Computed properties of Sr2Ca3Pt2 (C2/m)

The starting structure is a calculated one from the Alexandria database (agm005552692).

How was it computed?
The geometry is from r2SCAN (our DFT code, 500 eV cutoff) under symmetry constraints. Values from the hybrid HSE06 (our DFT code), PBEsol (our DFT code) and the machine-learned potential PET-OMat-S follow a separate relaxation.

Computing times, on virtual CPUs of a shared AMD EPYC server
Method | k-points | One run
r2SCAN (our DFT code) | 9×9×4 | 95 s on 1 CPU
PBEsol (our DFT code) | 9×9×4 | 66 s on 1 CPU
mBEEF (VASP) | 9×9×4 | not given
r2SCAN (our DFT code, second run) | 9×9×4 | 84 s on 2 CPUs
HSE06 (our DFT code) | 7×7×3 | 49 s on 4 CPUs
PET-OMat-S | n/a | under 1 s on 1 CPU
One run is the wall time to compute the 7-atom cell from scratch, at fixed geometry with those k-points, plus any analysis of its bands, orbitals and charges, which differs between methods.

HSE06 tends to make a metal's bands too wide and its moments too large, so a GGA is often nearer to measurement. The density of states is a broadened average over interpolated bands, and can be 20% or more from the value at the Fermi level itself.

Where are the atoms?
{"space_group": "C2/m (No. 12)", "abc_angstrom": [12.857, 4.212, 8.893], "angles": [90, 114.2, 90], "sites": [["Ca", "2a", 0, 0, 0], ["Ca", "4i", 0.1328, 0, 0.4291], ["Sr", "4i", 0.3362, 0, 0.1935], ["Pt", "4i", 0.6687, 0, 0.2215]]}

What is known of its stability?
At 0 K, PBEsol finds no imaginary vibration at the zone centre.

What does the calculation predict?
Property | r2SCAN | HSE06 | PBEsol | PET-OMat-S
Formation energy (eV/atom) | −0.667 | −0.645 | −0.598 | −0.633
Volume per atom (Å³) | 31.38 | 32.16 | 30.00 | 31.63
Bulk modulus (GPa) | 30 | 27 | 32 | 27
Density of states at E_F (states/eV per atom) | 0.41 | 0.32 | 0.40 | n/a
Shear modulus (GPa) | 15 | 14 | 16 | 14
Debye temperature from elasticity (K) | 181 | 175 | 185 | 174
Highest phonon at Γ (cm⁻¹) | n/a | 207 | 216 | 205

It has no band gap in r2SCAN. It has none in HSE06 either.